Relaxed structures: BaPd2PAs

One point defect at a time was put into BaPd2PAs: P vacancy; Pd-on-P antisite. The perfect cell has 30 atoms. Its lattice was held, and the atoms relaxed.

A neutral P vacancy in BaPd2PAs (P4/mmm), 30-atom cell, relaxed in PBEsol (VASP):
{"group": "Cmm2", "cell": {"a": 6.032, "b": 18.096, "c": 11.429}, "sites": [["As", "2b", 0, 0.5, 0.1197], ["As", "2b", 0, 0.5, 0.876], ["As", "4e", 0, 0.1656, 0.8803], ["As", "4e", 0, 0.1674, 0.1174], ["Ba", "2a", 0, 0, 0.2528], ["Ba", "2a", 0, 0, 0.7451], ["Ba", "4e", 0, 0.3344, 0.2528], ["Ba", "4e", 0, 0.3344, 0.7446], ["P", "2b", 0, 0.5, 0.4111], ["P", "4e", 0, 0.1663, 0.6084], ["P", "4e", 0, 0.1674, 0.4], ["Pd", "4c", 0.25, 0.25, 0.5017], ["Pd", "4c", 0.25, 0.25, 0.9948], ["Pd", "8f", 0.2479, 0.0811, 0.4985], ["Pd", "8f", 0.2485, 0.4175, 0.9992]]}

A neutral Pd-on-P antisite in BaPd2PAs (P4/mmm), 30-atom cell, relaxed in PBEsol (VASP):
{"group": "Cmm2", "cell": {"a": 6.032, "b": 18.096, "c": 11.429}, "sites": [["As", "2b", 0, 0.5, 0.1225], ["As", "2b", 0, 0.5, 0.8697], ["As", "4e", 0, 0.1654, 0.8806], ["As", "4e", 0, 0.1659, 0.1162], ["Ba", "2a", 0, 0, 0.2509], ["Ba", "2a", 0, 0, 0.7444], ["Ba", "4e", 0, 0.331, 0.7436], ["Ba", "4e", 0, 0.3352, 0.2517], ["P", "2b", 0, 0.5, 0.4262], ["P", "4e", 0, 0.1681, 0.3919], ["P", "4e", 0, 0.17, 0.604], ["Pd", "2b", 0, 0.5, 0.652], ["Pd", "4c", 0.25, 0.25, 0.4957], ["Pd", "4c", 0.25, 0.25, 0.9968], ["Pd", "8f", 0.2373, 0.0823, 0.4972], ["Pd", "8f", 0.2454, 0.4184, 0.9961]]}
